Monoclinic Ti2SSe3 from first principles

Ti2SSe3 was derived from Hf2SSe3 (Pm; itself made from HfSe2 by substitution) by replacing Hf by Ti.

r2SCAN+D3(BJ): meta-GGA DFT (our DFT code), gave the structure
rVV10: plane-wave DFT (our DFT code), relaxed for itself
mTASK: meta-GGA DFT (VASP), at the r2SCAN+D3(BJ) geometry
LDA: plane-wave DFT (GPAW), at the r2SCAN+D3(BJ) geometry

Computing times, on virtual CPUs of a shared AMD EPYC server
Method | k-points | One run
r2SCAN+D3(BJ) (our DFT code) | 7×11×6 | 2.4 min on 1 CPU
rVV10 (our DFT code) | 7×11×6 | 73 s on 1 CPU
LDA (GPAW) | 7×11×6 | not given
r2SCAN (our DFT code) | 7×11×6 | 79 s on 1 CPU
mTASK (VASP) | 7×11×6 | not given
HSE06+D3(BJ) (VASP) | 4×6×4 | not given
One run is the wall time to compute the 6-atom cell from scratch, at fixed geometry with those k-points, plus any analysis of its bands, orbitals and charges, which differs between methods.

r2SCAN+D3(BJ): This metal's phonons change too much with the k-mesh or smearing to give. The formation energy's elemental references include the S8 molecule. mTASK is a more strongly nonlocal form of the meta-GGA TASK, made for the gaps of low-dimensional materials. The density of states is a broadened average over interpolated bands, and can be 20% or more from the value at the Fermi level itself.

The crystal is monoclinic (Pm). Its primitive cell in JSON:
{"lattice_angstrom": [[5.9953, 0.0, -0.0037], [0.0, 3.4982, 0.0], [-0.0042, 0.0, 6.0584]], "species": ["S", "Se", "Se", "Se", "Ti", "Ti"], "fractional": [[0.7685, 0.5, 0.8329], [0.2503, 0.5, 0.1671], [0.2552, 0.0, 0.6669], [0.7407, 0.0, 0.333], [0.9904, 0.0, 0.9962], [0.9949, 0.5, 0.5038]]}

Method | Formation energy (eV/atom) | Volume per atom (Å³) | Density of states at E_F (states/eV per atom)
r2SCAN+D3(BJ) | −1.375 | 21.18 | 0.19
rVV10 | −1.174 | 21.81 | 0.28
mTASK | n/a | n/a | 0.06
LDA | n/a | n/a | 0.28

It has no band gap in r2SCAN+D3(BJ), and the states at the Fermi level are mainly Ti d.

At 0 K, rVV10 finds it unstable, with imaginary vibration at the zone centre (down to 75i cm⁻¹).